Relaxed structures: Cd3In2SnO8

Biaxial strain was applied to Cd3In2SnO8 in the (010) plane. Positive strain is tensile. Indices refer to the conventional cell of the ordered crystal (Cm). The atoms and the rest of the lattice relaxed, so that the only stress is the imposed one.

Cd3In2SnO8 (Cm), -0.8% biaxial strain in the (010) plane, relaxed in PBEsol (VASP):
14
Lattice="0.0003 -0.0004 3.5169 -6.2321 0.0001 0.001 1.0555 -9.0607 -1.7587" pbc="T T T"
O -0.023 -8.392 0
Cd 0.085 -6.228 0.001
O -1.898 -5.222 0
Sn -2.054 -3.169 0
O -0.147 -2.722 -0.001
O -2.338 -1.157 0
In 0.006 -0.322 0
O -3.059 -8.11 1.759
Cd -3.059 -5.97 1.759
O -5.172 -5.421 1.76
O -3.005 -3.373 1.759
Cd -5.21 -3.237 1.758
O -5.113 -0.993 1.759
In -3.186 -0.051 1.759

Cd3In2SnO8 (Cm), +0.8% biaxial strain in the (010) plane, relaxed in PBEsol (VASP):
14
Lattice="0.0005 -0.0002 3.4482 -6.3326 0.0001 0.0008 1.0724 -9.2069 -1.7247" pbc="T T T"
O -0.011 -8.531 0
Cd 0.068 -6.349 -0.001
O -1.896 -5.279 0
Sn -2.095 -3.224 0
O -0.188 -2.755 0
O -2.371 -1.198 0
In -0.044 -0.371 0
O -3.002 -8.201 1.724
Cd -3.118 -6.061 1.724
O -5.234 -5.497 1.724
O -3.1 -3.434 1.724
Cd -5.302 -3.293 1.725
O -5.193 -1.003 1.725
In -3.239 -0.046 1.725

Cd3In2SnO8 (Cm), +1.6% biaxial strain in the (010) plane, relaxed in PBEsol (VASP):
14
Lattice="0.0004 -0.0001 3.4182 -6.3829 0.0001 0.0008 1.0809 -9.28 -1.71" pbc="T T T"
O -0.007 -8.603 -0.001
Cd 0.056 -6.413 -0.002
O -1.899 -5.308 0
Sn -2.117 -3.256 0
O -0.207 -2.775 0
O -2.386 -1.222 0.001
In -0.089 -0.408 0
O -2.935 -8.231 1.709
Cd -3.151 -6.102 1.709
O -5.27 -5.536 1.708
O -3.147 -3.463 1.71
Cd -5.346 -3.32 1.71
O -5.237 -1.001 1.71
In -3.265 -0.041 1.71

Cd3In2SnO8 (Cm), +1.6% biaxial strain in the (010) plane, other dimensions held, relaxed in PBEsol (VASP):
{"group": "Cm", "cell": {"a": 18.686, "b": 3.482, "c": 6.383, "beta": 96.65}, "sites": [["Cd", "2a", 0.1784, 0.5, 0.897], ["Cd", "2a", 0.3288, 0.5, 0.6045], ["Cd", "2a", 0.3448, 0, 0.1065], ["In", "2a", 0.002, 0.5, 0.5129], ["In", "2a", 0.0223, 0, 0.023], ["O", "2a", 0.0535, 0.5, 0.8408], ["O", "2a", 0.0659, 0, 0.3954], ["O", "2a", 0.1506, 0, 0.081], ["O", "2a", 0.1861, 0.5, 0.5517], ["O", "2a", 0.2865, 0, 0.398], ["O", "2a", 0.2985, 0.5, 0.9283], ["O", "2a", 0.4442, 0.5, 0.6104], ["O", "2a", 0.4635, 0, 0.1598], ["Sn", "2a", 0.1756, 0, 0.3906]]}
